MnFe2Pd9 (P4/mmm)

MnFe2Pd9 was built from MnFe2Ni9 (P4/mmm; itself made from Ni3Fe by substitution) by replacing Ni by Pd.

Method
PBE: plane-wave DFT (GPAW), gave the structure
MACE-MPA-0: machine-learned potential, relaxed for itself
LDA (VWN): all-electron DFT (FLEUR), at the PBE geometry

Computing times, on virtual CPUs of a shared server
Method | k-points | One run
PBE (GPAW) | 9×9×3 | 9.1 min on 8 CPUs
LDA (VWN) (FLEUR) | 9×9×3 | not given
MACE-MPA-0 | n/a | under 1 s on 1 CPU
One run is the wall time to compute the 12-atom cell from scratch, at fixed geometry with those k-points, plus any analysis of its bands, orbitals and charges, which differs between methods.

The density of states is a broadened average over interpolated bands, and can be 20% or more from the value at the Fermi level itself. The formation energy's elemental references include antiferromagnetic fcc Mn. The spins were started parallel, and another order may lie lower.

Properties
Property | Method and value
Formation energy (eV/atom) | PBE gives −0.147, MACE-MPA-0 gives −0.152
Spin moment per atom (μB) | PBE gives 1.12, LDA (VWN) gives 1.09
Volume per atom (Å³) | PBE gives 14.83, MACE-MPA-0 gives 15.00
Bulk modulus (GPa) | MACE-MPA-0 gives 160
Density of states within 0.4 eV of E_F (states/eV per atom) | PBE gives 0.87, LDA (VWN) gives 0.95

It has no band gap in PBE, and the states at the Fermi level are mainly Pd d.

Stability
At 0 K, MACE-MPA-0 finds no imaginary vibration in a supercell of 48 atoms.

Structure
data_MnFe2Pd9
_symmetry_space_group_name_H-M 'P4/mmm'
_symmetry_Int_Tables_number 123
_cell_length_a 3.9
_cell_length_b 3.9
_cell_length_c 11.703
_cell_angle_alpha 90
_cell_angle_beta 90
_cell_angle_gamma 90
loop_
_atom_site_label
_atom_site_fract_x
_atom_site_fract_y
_atom_site_fract_z
Mn1 0 0 0
Fe1 0 0 0.3326
Pd1 0 0.5 0.17
Pd2 0.5 0.5 0.335
Pd3 0.5 0.5 0
Pd4 0 0.5 0.5